Monoclinic Li10CoSn3O12 from first principles

The starting structure is that of Ag10CuPb3O12 (C2), with Cu replaced by Co, Pb replaced by Sn, and Ag replaced by Li.

Method
VASP relaxed the atoms and the lattice in PBE+U, with PBE PAW potentials (Li_sv, O, Co, Sn_d), a 520 eV cutoff, Gaussian smearing of 0.05 eV, U = 3.32 eV on Co d and 3×3×6 k-points along the computed cell's own vectors. r2SCAN was run once at that geometry, with no U, from the same starting spins. The spins are collinear and spin–orbit coupling is left out, so no moment has an orbital part. An atom's moment is the part within a sphere round it, so the atoms' moments needn't add up to the cell's. In a test, such moments on V to Ni lay typically 0.2 to 0.4 μB from measured ordered moments.

Computing times, on virtual CPUs of a shared Intel Xeon server
Method | k-points | Work | Runs | Total CPU time
PBE+U (VASP) | 3×3×6 | 1 cell of 26 atoms, relaxed | 2 | 74 min
r2SCAN (VASP) | 3×3×6 | 1 cell of 26 atoms, fixed geometry | 1 | 93 min
A total includes any relaxation, mostly from another method's geometry, and further runs for band edges, spin states, other properties or references, whose cells and meshes can differ.

A machine-learned potential finds that the relaxed structure, once disturbed, distorts and gains about 18 meV per atom or more. The atoms moved far, or the cell changed much in shape, as it relaxed. So its bonds may not be those of the starting structure. The PBE+U formation energy is against the pure elements, each relaxed by the same method but with no U on Co. It includes the fitted corrections of Wang et al. (2021) that the Materials Project uses: −0.687 eV for each O and −1.638 eV for each Co. In a test on known compounds, such values lay typically 0.05 eV per atom from measured enthalpies, and over 0.18 in one case of ten. It doesn't show whether the crystal is stable against other compounds.

Structure
The crystal is monoclinic (C2). Its 26-atom cell in extended XYZ format, in Å:
26
Lattice="6.7144 -4.6738 -0.888 6.7144 4.6738 -0.888 -2.9888 0 4.4836" pbc="T T T"
Li 9.004 0.269 -0.039
Li 2.785 -0.345 0.544
Li 7.655 -0.345 2.163
Li 1.436 0.269 2.746
Li 1.148 -2.335 2.969
Li 9.292 -2.335 -0.262
Li 6.313 -2.348 1.898
Li 7.785 2.346 -0.252
Li 4.127 -2.348 0.81
Li 2.655 2.346 2.96
O 3.259 0.732 2.113
O 11.486 0.725 -0.943
O 4.664 -0.709 -0.072
O 9.995 -0.686 1.301
O 3.002 -2.366 2.279
O 4.583 2.36 0.059
O 5.776 -0.709 2.779
O 0.445 -0.686 1.406
O 7.181 0.732 0.594
O -1.046 0.725 3.65
O 5.856 2.36 2.649
O 7.438 -2.366 0.429
Co 6.714 -0.786 -0.888
Sn 5.22 3.886 1.354
Sn 5.22 0.722 1.354
Sn 6.714 -3.782 -0.888

Spin moments in μB, in the same order of atoms:
PBE+U: 0.00 0.00 0.00 0.00 0.00 0.00 0.00 0.00 0.00 0.00 0.04 0.00 0.03 0.00 0.04 0.00 0.03 0.00 0.04 0.00 0.00 0.04 2.72 0.00 0.00 0.00
r2SCAN: 0.00 0.00 0.00 0.00 0.00 0.00 0.00 0.00 0.00 0.00 0.05 0.00 0.04 0.00 0.04 0.00 0.04 0.00 0.05 0.00 0.00 0.04 2.68 0.00 0.00 0.00

Results
Net spin moment of the 26-atom cell: PBE+U gives 3.00 μB, r2SCAN gives 3.00 μB
Formation energy: PBE+U gives −2.103 eV/atom
Volume: PBE+U gives 9.87 Å³ per atom

In PBE+U the state given has parallel spins, and a gap at the computed k-points. Its spins started with sizes of 4 μB on Co. The crystal was relaxed from a start with parallel spins. No other order was tried, so the true one is left open. The relaxation kept the symmetry of the atoms and their starting spins. Any distortions of under 0.02 Å were then averaged out.